Relaxed structures: Cu7BiO12

One point defect at a time was put into Cu7BiO12: Bi-on-Cu antisite (6-fold site); H interstitial; C interstitial. The perfect cell has 40 atoms. Its lattice was held, and the atoms relaxed.

Cu7BiO12 (Im-3), relaxed in r2SCAN+D3(BJ):
{"group": "Im-3", "cell": {"a": 7.244}, "sites": [["Bi", "2a", 0, 0, 0], ["Cu", "6b", 0, 0, 0.5], ["Cu", "8c", 0.25, 0.25, 0.25], ["O", "24g", 0, 0.3119, 0.173]]}

A neutral Bi-on-Cu antisite (6-fold site) in Cu7BiO12 (Im-3), 40-atom cell, relaxed in r2SCAN:
{"group": "R-3", "cell": {"a": 10.277, "c": 12.586}, "sites": [["Bi", "3b", 0, 0, 0.5], ["Bi", "6c", 0, 0, 0.2323], ["Cu", "3a", 0, 0, 0], ["Cu", "9d", 0, 0.5, 0.5], ["Cu", "9e", 0, 0.5, 0], ["Cu", "18f", 0.0097, 0.502, 0.7478], ["O", "18f", 0.0104, 0.1749, 0.4102], ["O", "18f", 0.0134, 0.1596, 0.911], ["O", "18f", 0.0433, 0.2586, 0.2028], ["O", "18f", 0.0489, 0.2703, 0.7023]]}

A neutral Bi-on-Cu antisite (6-fold site) in Cu7BiO12 (Im-3), 40-atom cell, relaxed in PBEsol:
{"group": "R-3", "cell": {"a": 10.268, "c": 12.575}, "sites": [["Bi", "3b", 0, 0, 0.5], ["Bi", "6c", 0, 0, 0.2341], ["Cu", "3a", 0, 0, 0], ["Cu", "9d", 0, 0.5, 0.5], ["Cu", "9e", 0, 0.5, 0], ["Cu", "18f", 0.01, 0.5025, 0.7476], ["O", "18f", 0.0103, 0.1758, 0.4095], ["O", "18f", 0.0142, 0.1603, 0.9111], ["O", "18f", 0.0438, 0.2583, 0.203], ["O", "18f", 0.0487, 0.2697, 0.7026]]}

A neutral Bi-on-Cu antisite (6-fold site) in Cu7BiO12 (Im-3), 40-atom cell, relaxed in r2SCAN+D3(BJ):
{"group": "R-3", "cell": {"a": 10.245, "c": 12.547}, "sites": [["Bi", "3b", 0, 0, 0.5], ["Bi", "6c", 0, 0, 0.2328], ["Cu", "3a", 0, 0, 0], ["Cu", "9d", 0, 0.5, 0.5], ["Cu", "9e", 0, 0.5, 0], ["Cu", "18f", 0.0097, 0.5022, 0.7477], ["O", "18f", 0.0104, 0.1749, 0.4102], ["O", "18f", 0.0138, 0.1599, 0.9111], ["O", "18f", 0.0434, 0.2588, 0.2029], ["O", "18f", 0.0486, 0.2701, 0.7025]]}

A neutral H interstitial in Cu7BiO12 (Im-3), 40-atom cell, relaxed in r2SCAN:
41
Lattice="0 7.2667 0 0 0 -7.2667 -7.2667 0 0" pbc="T T T"
Cu -0.006 3.62 -7.262
O -5.014 1.259 -7.239
O -2.266 1.259 -7.239
O -5.011 6.014 -7.25
O -2.268 6.014 -7.25
Cu -3.64 0.014 -7.109
O -0.006 2.264 -6.014
O -0.006 4.989 -6.013
O -4.892 3.643 -5.893
O -2.388 3.643 -5.893
Cu -5.492 1.823 -5.461
Cu -1.788 1.823 -5.461
Cu -5.464 5.447 -5.439
Cu -1.815 5.447 -5.439
O -6.017 7.262 -4.975
O -1.263 7.262 -4.975
O -3.64 1.43 -4.933
O -3.64 5.949 -4.926
Cu -3.64 0.076 -3.721
Bi -3.64 3.502 -3.704
Cu -0.006 3.634 -3.661
O -5.901 2.381 -3.648
O -1.379 2.381 -3.648
O -5.915 4.886 -3.642
O -1.364 4.886 -3.642
Cu -0.006 7.253 -3.613
O -3.64 1.396 -2.423
O -3.64 6.036 -2.386
O -6.025 7.252 -2.24
O -1.255 7.252 -2.24
Cu -5.466 1.819 -1.806
Cu -1.813 1.819 -1.806
Cu -5.502 5.407 -1.813
Cu -1.777 5.407 -1.813
H -3.64 6.712 -1.684
O -4.896 3.631 -1.365
O -2.384 3.631 -1.365
O -0.006 4.965 -1.255
O -0.006 2.252 -1.249
Cu -3.64 3.642 0
Bi -0.006 7.256 -0.017

A neutral H interstitial in Cu7BiO12 (Im-3), 40-atom cell, relaxed in PBEsol:
41
Lattice="0 7.2603 0 0 0 -7.2603 -7.2603 0 0" pbc="T T T"
Cu -0.006 3.616 -7.255
O -5.013 1.255 -7.237
O -2.26 1.255 -7.237
O -5.011 6.01 -7.243
O -2.263 6.01 -7.243
Cu -3.637 0.013 -7.101
O -0.006 2.258 -6.01
O -0.006 4.988 -6.01
O -4.886 3.636 -5.889
O -2.388 3.636 -5.889
Cu -5.485 1.822 -5.455
Cu -1.788 1.822 -5.455
Cu -5.46 5.439 -5.436
Cu -1.813 5.439 -5.436
O -6.013 7.255 -4.974
O -1.26 7.255 -4.974
O -3.637 1.424 -4.935
O -3.637 5.93 -4.918
Cu -3.637 0.072 -3.72
Bi -3.637 3.517 -3.693
Cu -0.006 3.628 -3.654
O -5.893 2.379 -3.641
O -1.38 2.379 -3.641
O -5.903 4.875 -3.638
O -1.37 4.875 -3.638
Cu -0.006 7.247 -3.611
O -3.637 1.388 -2.418
O -3.637 6.036 -2.375
O -6.021 7.246 -2.238
O -1.252 7.246 -2.238
Cu -5.461 1.815 -1.806
Cu -1.812 1.815 -1.806
Cu -5.495 5.406 -1.81
Cu -1.778 5.406 -1.81
H -3.637 6.745 -1.677
O -4.885 3.627 -1.373
O -2.388 3.627 -1.373
O -0.006 4.963 -1.252
O -0.006 2.249 -1.245
Cu -3.637 3.636 -0.004
Bi -0.006 7.251 -0.008

A neutral H interstitial in Cu7BiO12 (Im-3), 40-atom cell, relaxed in r2SCAN+D3(BJ):
41
Lattice="0 7.2441 0 0 0 -7.2441 -7.2441 0 0" pbc="T T T"
O -4.999 1.258 -7.218
O -2.258 1.258 -7.218
Cu -0.006 3.609 -7.239
O -4.996 5.994 -7.228
O -2.261 5.994 -7.228
Cu -3.628 0.014 -7.086
O -0.006 2.257 -5.993
O -0.006 4.974 -5.992
O -4.879 3.631 -5.875
O -2.378 3.631 -5.875
Cu -5.474 1.818 -5.443
Cu -1.783 1.818 -5.443
Cu -5.447 5.43 -5.423
Cu -1.81 5.43 -5.423
O -5.996 7.239 -4.961
O -1.261 7.239 -4.961
O -3.628 1.425 -4.921
O -3.628 5.926 -4.911
Cu -3.628 0.075 -3.71
Bi -3.628 3.497 -3.69
O -5.882 2.371 -3.635
O -1.375 2.371 -3.635
Cu -0.006 3.622 -3.648
O -5.896 4.872 -3.63
O -1.361 4.872 -3.63
Cu -0.006 7.231 -3.602
O -3.628 1.391 -2.413
O -3.628 6.016 -2.376
O -6.004 7.23 -2.234
O -1.253 7.23 -2.234
Cu -5.449 1.813 -1.801
Cu -1.808 1.813 -1.801
Cu -5.484 5.392 -1.807
Cu -1.773 5.392 -1.807
H -3.628 6.694 -1.677
O -4.882 3.62 -1.362
O -2.375 3.62 -1.362
O -0.006 4.95 -1.253
O -0.006 2.245 -1.247
Cu -3.628 3.63 -0.001
Bi -0.006 7.235 -0.015

A neutral C interstitial in Cu7BiO12 (Im-3), 40-atom cell, relaxed in r2SCAN:
41
Lattice="0 7.2667 0 0 0 -7.2667 -7.2667 0 0" pbc="T T T"
O -2.142 6.084 -7.264
Bi -0.086 0.031 -7.176
O -2.134 1.315 -7.218
Cu -7.238 3.597 -7.22
Cu -3.481 0.082 -7.088
O -4.891 1.272 -7.107
Cu -3.589 3.698 -7.131
O -7.224 2.27 -5.952
O -7.184 5.022 -6.048
O -2.314 3.714 -5.822
O -4.805 3.778 -5.748
Cu -1.747 1.849 -5.441
Cu -5.452 1.887 -5.395
Cu -5.427 5.511 -5.43
Cu -1.807 5.495 -5.443
O -5.997 0.002 -5.012
O -3.682 6.119 -5.048
O -1.226 7.259 -5
O -3.596 1.545 -4.909
Cu -0.187 3.655 -3.75
Cu -3.631 0.18 -3.744
Bi -3.478 3.52 -3.701
O -6.338 5.089 -3.706
Cu -7.229 7.12 -3.651
O -1.456 2.365 -3.617
O -5.975 2.466 -3.605
O -1.572 4.884 -3.61
O -3.598 1.463 -2.407
O -3.858 6.125 -2.449
Cu -5.751 4.476 -2.182
O -1.189 7.197 -2.244
O -5.805 7.202 -2.126
Cu -1.787 1.832 -1.773
Cu -1.8 5.455 -1.771
Cu -5.407 1.82 -1.695
C -4.86 6.435 -1.682
O -2.447 3.718 -1.329
O 0 2.198 -1.195
O -7.264 4.878 -1.239
O -4.962 3.478 -0.987
O -4.818 6.104 -0.446

A neutral C interstitial in Cu7BiO12 (Im-3), 40-atom cell, relaxed in PBEsol:
41
Lattice="0 7.2603 0 0 0 -7.2603 -7.2603 0 0" pbc="T T T"
O -2.138 6.078 -7.252
Bi -0.066 0.031 -7.176
O -2.132 1.31 -7.216
Cu -7.239 3.599 -7.213
Cu -3.479 0.075 -7.081
O -4.892 1.262 -7.112
Cu -3.59 3.678 -7.126
O -7.186 5.027 -6.044
O -7.216 2.273 -5.946
O -2.31 3.699 -5.823
O -4.799 3.759 -5.731
Cu -1.745 1.846 -5.435
Cu -5.445 1.884 -5.39
Cu -5.418 5.502 -5.422
Cu -1.801 5.491 -5.439
O -5.982 0.014 -5.01
O -1.217 0.006 -4.992
O -3.665 6.11 -5.048
O -3.591 1.54 -4.912
Cu -3.623 0.178 -3.742
Bi -3.491 3.526 -3.685
Cu -0.187 3.655 -3.748
O -6.333 5.102 -3.718
O -1.453 2.364 -3.608
O -5.961 2.468 -3.591
O -1.571 4.884 -3.611
Cu -7.214 7.118 -3.642
O -3.6 1.469 -2.411
O -3.83 6.119 -2.446
Cu -5.751 4.478 -2.187
O -1.181 7.204 -2.236
O -5.798 7.191 -2.128
Cu -1.788 1.829 -1.772
Cu -1.802 5.453 -1.768
Cu -5.403 1.813 -1.699
C -4.857 6.403 -1.685
O -2.464 3.702 -1.344
O 0 2.199 -1.191
O -0.013 4.896 -1.229
O -4.991 3.475 -0.965
O -4.81 6.087 -0.438

A neutral C interstitial in Cu7BiO12 (Im-3), 40-atom cell, relaxed in r2SCAN+D3(BJ):
41
Lattice="0 7.2441 0 0 0 -7.2441 -7.2441 0 0" pbc="T T T"
Bi -0.082 0.029 -7.158
O -2.131 1.313 -7.196
Cu -7.217 3.59 -7.2
O -2.137 6.063 -7.241
Cu -3.473 0.081 -7.066
O -4.88 1.269 -7.09
Cu -3.576 3.683 -7.108
O -7.164 5.011 -6.031
O -7.202 2.267 -5.932
O -2.304 3.699 -5.803
O -4.792 3.762 -5.728
Cu -1.741 1.843 -5.423
Cu -5.435 1.881 -5.379
Cu -5.409 5.496 -5.417
Cu -1.799 5.479 -5.426
O -5.973 0.008 -4.997
O -3.665 6.093 -5.029
O -1.222 7.241 -4.982
O -3.585 1.538 -4.895
Cu -3.616 0.175 -3.73
Bi -3.471 3.513 -3.688
Cu -0.186 3.644 -3.74
O -6.316 5.077 -3.702
O -1.452 2.356 -3.604
O -5.955 2.455 -3.589
O -1.567 4.872 -3.599
Cu -7.204 7.105 -3.637
O -3.59 1.457 -2.397
O -3.84 6.1 -2.436
Cu -5.728 4.464 -2.181
O -1.189 7.181 -2.236
O -5.789 7.174 -2.12
Cu -1.783 1.827 -1.767
Cu -1.797 5.441 -1.766
Cu -5.392 1.814 -1.694
C -4.848 6.405 -1.674
O -2.438 3.703 -1.326
O 0 2.194 -1.195
O -7.242 4.87 -1.24
O -4.95 3.469 -0.98
O -4.806 6.079 -0.436
